Relaxed structures: PtS2

Films of PtS2 were cut with (001), (110) or (111) faces. Each has the bulk's composition, and bare surfaces. The in-plane lattice was held at the bulk's, and all atoms relaxed.

The (001) surface of PtS2 (Pa-3), 8.7 Å film, relaxed in PBEsol (doubtful: the cells may differ in a second way, such as a distortion that only some of them made, so their differences needn't come from the stated change):
18
Lattice="5.8171 0 0 0 5.8171 0 0 0 20.4445" pbc="T T F"
S 5.116 2.105 5.981
S 3.609 5.014 5.981
Pt 2.914 2.812 6.502
Pt 5.812 5.72 6.502
S 2.215 0.603 6.976
S 0.694 3.512 6.976
S 5.125 0.698 9.719
S 3.601 3.607 9.719
Pt 2.909 0 10.222
Pt 0 2.909 10.222
S 2.216 2.21 10.726
S 0.693 5.119 10.726
S 5.123 2.305 13.469
S 3.602 5.214 13.469
Pt 0.005 0.097 13.943
Pt 2.903 3.005 13.943
S 2.208 0.803 14.463
S 0.701 3.712 14.463

The (110) surface of PtS2 (Pa-3), 10.3 Å film, relaxed in PBEsol:
30
Lattice="5.8171 0 0 0 8.2266 0 0 0 23.0384" pbc="T T F"
S 0.122 1.99 6.516
S 3.309 3.259 7.405
S 1.982 4.904 7.437
Pt 5.543 4.068 7.6
Pt 0.043 0.056 7.723
S 4.79 6.24 7.899
S 2.277 8.185 8.279
Pt 2.788 6.147 9.435
Pt 2.807 2.052 9.54
S 4.992 1.09 9.558
S 0.592 2.981 9.572
S 0.62 6.157 10.416
S 3.477 4.129 10.564
S 3.709 7.116 11.437
Pt 0 0 11.519
Pt 0 4.113 11.519
S 2.108 1.11 11.601
S 2.34 4.097 12.474
S 5.197 2.069 12.622
S 5.225 5.245 13.466
Pt 3.01 6.175 13.499
S 0.825 7.136 13.48
Pt 3.029 2.08 13.604
S 3.54 0.041 14.759
S 1.027 1.987 15.139
Pt 5.774 8.171 15.315
Pt 0.274 4.159 15.439
S 3.835 3.322 15.601
S 2.508 4.968 15.634
S 5.695 6.236 16.522

The (111) surface of PtS2 (Pa-3), 10.1 Å film, relaxed in PBEsol:
36
Lattice="8.2266 0 0 -4.1133 7.1244 0 0 0 22.1359" pbc="T T F"
S 2.975 0.685 6.606
S 6.146 2.234 6.606
S 3.219 4.206 6.606
S 0 4.75 7.22
S 0 0 7.449
Pt -0.093 2.366 7.81
Pt 2.111 5.861 7.81
Pt -2.018 6.022 7.81
Pt 4.113 2.375 7.87
S 5.187 0.526 8.955
S 1.975 2.369 8.955
S 5.177 4.229 8.955
S -1.08 3.004 9.873
S 2.052 4.687 9.873
S -0.972 6.558 9.873
S 0 0 10.579
Pt 2.057 1.187 11.068
Pt 6.17 1.187 11.068
Pt 0 4.75 11.068
Pt 4.113 4.75 11.068
S 4.113 2.375 11.557
S 0.972 2.941 12.263
S -2.052 4.812 12.263
S 1.08 6.496 12.263
S 2.138 0.006 13.181
S 7.153 1.849 13.181
S 3.049 5.27 13.181
Pt 0 0 14.266
Pt 4.206 0.009 14.326
Pt 2.018 3.478 14.326
Pt 6.116 3.638 14.326
S 4.113 2.375 14.687
S 0 4.75 14.916
S 6.194 0.141 15.53
S 1.139 1.69 15.53
S 5.008 5.293 15.53
